Relaxed structures: ScHfNO2

In ScHfNO2, every Sc atom was replaced by Y or Lu. Each began in the structure of ScHfNO2, and the atoms and the lattice relaxed within its symmetry.

LuHfNO2 (I212121), unstable to distortion according to a learned potential, relaxed in PBEsol (VASP):
{"group": "I2_12_12_1", "cell": {"a": 5.541, "b": 5.707, "c": 7.966}, "sites": [["Hf", "4b", 0.25, 0.4841, 0.5], ["Lu", "4a", 0.207, 0, 0.25], ["N", "4c", 0, 0.25, 0.4158], ["O", "4a", 0.1056, 0.5, 0.75], ["O", "4c", 0, 0.25, 0.0742]]}

LuHfNO2 (I212121), unstable to distortion according to a learned potential, relaxed in r2SCAN (VASP):
{"group": "I2_12_12_1", "cell": {"a": 5.558, "b": 5.727, "c": 8.007}, "sites": [["Hf", "4b", 0.25, 0.4838, 0.5], ["Lu", "4a", 0.2075, 0, 0.25], ["N", "4c", 0, 0.25, 0.4173], ["O", "4a", 0.1069, 0.5, 0.75], ["O", "4c", 0, 0.25, 0.0735]]}

YHfNO2 (I212121), held on the lattice of ScHfNO2, relaxed in HSE06 (VASP):
{"group": "I2_12_12_1", "cell": {"a": 5.359, "b": 5.671, "c": 7.989}, "sites": [["Hf", "4b", 0.25, 0.4853, 0.5], ["N", "4c", 0, 0.25, 0.4192], ["O", "4a", 0.1189, 0.5, 0.75], ["O", "4c", 0, 0.25, 0.0706], ["Y", "4a", 0.2138, 0, 0.25]]}

YHfNO2 (I212121), held on the lattice of ScHfNO2, relaxed in PBEsol (VASP):
{"group": "I2_12_12_1", "cell": {"a": 5.363, "b": 5.653, "c": 7.939}, "sites": [["Hf", "4b", 0.25, 0.4856, 0.5], ["N", "4c", 0, 0.25, 0.4181], ["O", "4a", 0.1187, 0.5, 0.75], ["O", "4c", 0, 0.25, 0.0711], ["Y", "4a", 0.2145, 0, 0.25]]}

YHfNO2 (I212121), held on the lattice of ScHfNO2, relaxed in r2SCAN (VASP):
{"group": "I2_12_12_1", "cell": {"a": 5.378, "b": 5.677, "c": 7.985}, "sites": [["Hf", "4b", 0.25, 0.4854, 0.5], ["N", "4c", 0, 0.25, 0.4195], ["O", "4a", 0.12, 0.5, 0.75], ["O", "4c", 0, 0.25, 0.0695], ["Y", "4a", 0.215, 0, 0.25]]}
